Crystal record: VWSb2 (P-3m1)

This crystal was derived from CrWSb2 (P-3m1; itself made from CrSb by substitution) by replacing Cr by V.

Method
VASP relaxed the cell in PBE, with PBE PAW potentials (V_sv, Sb, W_sv), a 500 eV cutoff, Gaussian smearing of 0.1 eV. That geometry also served for r2SCAN (VASP) and PBEsol (Quantum ESPRESSO).

Computing times, on virtual CPUs of a shared server
Method | k-points | One run
PBE (VASP) | 10×10×6 | not given
PBEsol (Quantum ESPRESSO) | 10×10×6 | 5 min on 2 CPUs
r2SCAN (VASP) | 10×10×6 | not given
One run is the wall time to compute the 4-atom cell from scratch, at fixed geometry with those k-points, plus any analysis of its bands, orbitals and charges, which differs between methods.

A machine-learned potential finds that this structure, once disturbed, distorts and gains at least 174 meV per atom. The density of states is a broadened average over interpolated bands, and can be 20% or more from the value at the Fermi level itself. The Fermi velocity is from interpolated bands, which at times puts it 10 to 20% too low. Bulk VWSb2 was computed with parallel spins. At its relaxed geometry under PBE, the lower of two antiparallel starts ends about 75 meV per magnetic atom higher, and no other order was tried.

Structure
Trigonal, P-3m1 (No. 164), with a = 4.277 Å, c = 5.400 Å
V 1a (0, 0, 0)
Sb 2d (2/3, 1/3, 0.250)
W 1b (0, 0, 1/2)

Stability
In PBE it is unstable against its elements.

Properties
Property | PBE | r2SCAN | PBEsol
Formation energy (eV/atom) | 0.334 | n/a | n/a
Spin moment per atom (μB) | 0.22 | 0.51 | 0.24
Volume per atom (Å³) | 21.38 | n/a | n/a
Density of states at E_F (states/eV per atom) | 0.89 | 1.11 | 0.97
Mean Fermi velocity (10⁵ m/s) | 2.8 | 2.4 | 2.6

It has no band gap in PBE, and the states at the Fermi level are mainly W d and V d. In ABINIT, PBE gives a density of states at E_F of 0.79 states/eV per atom. The machine-learned potential MACE-MPA-0 has no result, as it relaxes the crystal to another structure.